Ag2Mn2TiSe6 (P-31m)

Ag2Mn2TiSe6 was derived from Ag2Cr2TiSe6 (C2/m) by replacing Cr by Mn.

Structure relaxed by PBEsol in the program VASP. Also run on that structure: r2SCAN (GPAW). Relaxed separately: the machine-learned potential MACE-MPA-0.

Computing times, on virtual CPUs of a shared AMD EPYC server
Method | k-points | One run
PBEsol (VASP) | 7×7×7 | not given
r2SCAN (GPAW) | 7×7×7 | 44 min on 8 CPUs
HSE06 (VASP) | 4×4×4 | not given
MACE-MPA-0 | n/a | under 1 s on 1 CPU
PBEsol+DMFT (w2dynamics) | 6×6×6 | not given
One run is the wall time to compute the 11-atom cell from scratch, at fixed geometry with those k-points, plus any analysis of its bands, orbitals and charges, which differs between methods. DMFT's k-points and times are for primitive cells, which can have fewer atoms, and one run covers its bands and all the iterations of its loop.

The formation energy's elemental references include antiferromagnetic fcc Mn. The density of states is a broadened average over interpolated bands, and can be 20% or more from the value at the Fermi level itself. The spins were started parallel, and another order may lie lower.

Property | PBEsol | MACE-MPA-0 | r2SCAN
Formation energy (eV/atom) | −0.454 | −0.502 | n/a
Spin moment per atom (μB) | 0.68 | n/a | 0.73
Volume per atom (Å³) | 20.09 | 21.44 | n/a
Bulk modulus (GPa) | n/a | 53 | n/a
Density of states within 0.4 eV of E_F (states/eV per atom) | 0.58 | n/a | 0.38

It has no band gap in PBEsol, and the states at the Fermi level are mainly Mn d, Se p and Ti d. Dynamical mean-field theory (PBEsol+DMFT in w2dynamics; U = 6 eV and J = 0.76 eV on Mn d; U = 3.7 eV and J = 0.57 eV on Ti d; a static U of 3 eV on Se p) describes the paramagnet at 600 K. Such results depend on U and J, and some true Mott insulators stay metals. The paramagnet is a bad metal, in which d electrons of Mn scatter too strongly to form quasiparticles, so it has no mass enhancement. It has unscreened d moments of up to 3.8 μB.

At 0 K, MACE-MPA-0 finds a vibration that is very soft or unstable.

Trigonal, P-31m (No. 162), with a = 6.293 Å, c = 6.443 Å
Ti 1b (0, 0, 1/2)
Mn 2d (1/3, 2/3, 1/2)
Se 6k (0, 0.6682, 0.275)
Ag 2c (1/3, 2/3, 0)